Tetragonal Cu3Co3Ni4 from first principles

This crystal was modelled from Mn3Co3Ni4 (P4mm; itself made from Fe3Ni2 by substitution) by replacing Mn by Cu.

Method
PBE: plane-wave DFT (VASP), gave the structure
MACE-MPA-0: machine-learned potential, relaxed for itself

Computing times, on virtual CPUs of a shared server
Method | k-points | One run
PBE (VASP) | 13×13×2 | 4.1 min on 12 CPUs
MACE-MPA-0 | n/a | under 1 s on 1 CPU
One run is the wall time to compute the 10-atom cell from scratch, at fixed geometry with those k-points, plus any analysis of its bands, orbitals and charges, which differs between methods.

The density of states is a broadened average over interpolated bands, and can be 20% or more from the value at the Fermi level itself. The spins were started parallel, and another order may lie lower.

Properties
Property | PBE | MACE-MPA-0
Formation energy (eV/atom) | 0.033 | 0.022
Spin moment per atom (μB) | 0.66 | n/a
Volume per atom (Å³) | 11.18 | 11.28
Bulk modulus (GPa) | n/a | 176
Density of states at E_F (states/eV per atom) | 0.99 | n/a

It has no band gap in PBE, and the states at the Fermi level are mainly Ni d and Co d.

Stability
At 0 K, MACE-MPA-0 finds no imaginary vibration at the zone centre. In PBE it is unstable against its elements.

Structure
Tetragonal, P4mm (No. 99), with a = 2.511 Å, c = 17.725 Å
Cu 1a (0, 0, 0.8999), 1a (0, 0, 0.2987), 1a (0, 0, 0.5010)
Co 1a (0, 0, 0.0986), 1a (0, 0, 0.7008), 1b (1/2, 1/2, 0.0040)
Ni 1b (1/2, 1/2, 0.1957), 1b (1/2, 1/2, 0.3999), 1b (1/2, 1/2, 0.6044), 1b (1/2, 1/2, 0.7970)